Crystal record: NaSr3Pd (I4mm)

This crystal was built from BaSr3Pd (I4mm) by replacing Ba by Na.

How was it computed?
The geometry is from r2SCAN (500 eV cutoff) under symmetry constraints. Values from the hybrid HSE06, PBEsol and the machine-learned potential PET-MAD-S 1.6 follow a separate relaxation.

Computing times, on virtual CPUs of a shared AMD EPYC server
Method | k-points | One run
r2SCAN | 8×8×8 | 80 s on 1 CPU
PBEsol | 8×8×8 | 41 s on 1 CPU
r2SCAN+SOC | 8×8×8 | 1.7 min on 4 CPUs
HSE06 | 7×7×7 | 45 s on 8 CPUs
PET-MAD-S 1.6 | n/a | 1.1 s on 1 CPU
One run is the wall time to compute the 5-atom cell from scratch, at fixed geometry with those k-points, plus any analysis of its bands, orbitals and charges, which differs between methods.

HSE06 tends to make a metal's bands too wide and its moments too large, so a GGA is often nearer to measurement. The density of states is a broadened average over interpolated bands, and can be 20% or more from the value at the Fermi level itself.

Where are the atoms?
The crystal is tetragonal (I4mm). Its primitive cell in POSCAR format:
NaSr3Pd
1.0
-2.9965 2.9965 6.0882
2.9965 -2.9965 6.0882
2.9965 2.9965 -6.0882
Sr Pd Na
3 1 1
Direct
0.4879 0.4879 0
0.7457 0.2457 0.5
0.2457 0.7457 0.5
0.2424 0.2424 0
0.0012 0.0012 0

What is known of its stability?
At 0 K, PBEsol finds no imaginary vibration at the zone centre.

What does the calculation predict?
Property | r2SCAN | HSE06 | PBEsol | PET-MAD-S 1.6
Formation energy (eV/atom) | −0.217 | −0.257 | −0.184 | −0.206
Volume per atom (Å³) | 43.73 | 44.35 | 41.30 | 42.92
Bulk modulus (GPa) | 15 | 14 | 15 | 14
Density of states at E_F (states/eV per atom) | 0.78 | 0.71 | 0.81 | n/a
Shear modulus (GPa) | 8 | 8 | 9 | 7
Debye temperature from elasticity (K) | 158 | 150 | 160 | 143
Highest phonon at Γ (cm⁻¹) | n/a | 138 | 149 | 150

It has no band gap in r2SCAN. It has none in HSE06 either.